Crystal record: TiRh2Al5 (P2/m)

This crystal was derived from TiNi2Al5 (P2/m; itself made from Al by substitution) by replacing Ni by Rh.

Structure relaxed by r2SCAN in our DFT code. Relaxed separately: the hybrid HSE06 (our DFT code), PBEsol (our DFT code) and the machine-learned potential MACE-MPA-0.

Computing times, on virtual CPUs of a shared AMD EPYC server
Method | k-points | One run
r2SCAN (our DFT code) | 8×7×8 | 64 s on 1 CPU
r2SCAN (VASP) | 8×7×8 | not given
PBEsol (our DFT code) | 8×7×8 | 40 s on 1 CPU
rMS-RPBEl (VASP) | 8×7×8 | not given
r2SCAN+rVV10 (our DFT code) | 8×7×8 | 39 s on 1 CPU
HSE12s (our DFT code) | 7×6×7 | 54 s on 4 CPUs
HSE06 (our DFT code) | 7×6×7 | 48 s on 4 CPUs
MACE-MPA-0 | n/a | under 1 s on 1 CPU
One run is the wall time to compute the 8-atom cell from scratch, at fixed geometry with those k-points, plus any analysis of its bands, orbitals and charges, which differs between methods.

HSE06 tends to make a metal's bands too wide and its moments too large, so a GGA is often nearer to measurement. The density of states is a broadened average over interpolated bands, and can be 20% or more from the value at the Fermi level itself.

The crystal is monoclinic, P2/m (No. 10), with a = 4.649 Å, b = 5.714 Å, c = 4.649 Å, β = 108.6°. Its sites are Al 1b (0, 1/2, 0), 2k (0, 0.248, 1/2), 1g (1/2, 0, 1/2), 1h (1/2, 1/2, 1/2); Ti 1a (0, 0, 0); Rh 2j (1/2, 0.249, 0).

Property | Method and value
Formation energy (eV/atom) | r2SCAN gives −0.550, HSE06 gives −0.625, PBEsol gives −0.504, MACE-MPA-0 gives −0.541
Volume per atom (Å³) | r2SCAN gives 14.63, HSE06 gives 14.60, PBEsol gives 14.53, MACE-MPA-0 gives 14.68
Bulk modulus (GPa) | HSE06 gives 150, PBEsol gives 148, MACE-MPA-0 gives 141
Density of states at E_F (states/eV per atom) | r2SCAN gives 0.46, HSE06 gives 0.35, PBEsol gives 0.52
Shear modulus (GPa) | HSE06 gives 69, PBEsol gives 60, MACE-MPA-0 gives 55
Debye temperature from elasticity (K) | HSE06 gives 480, PBEsol gives 447, MACE-MPA-0 gives 431
Highest phonon at Γ (cm⁻¹) | HSE06 gives 426, PBEsol gives 409, MACE-MPA-0 gives 314

It has no band gap in r2SCAN. It has none in HSE12s or HSE06 either.

At 0 K, PBEsol finds no imaginary vibration at the zone centre.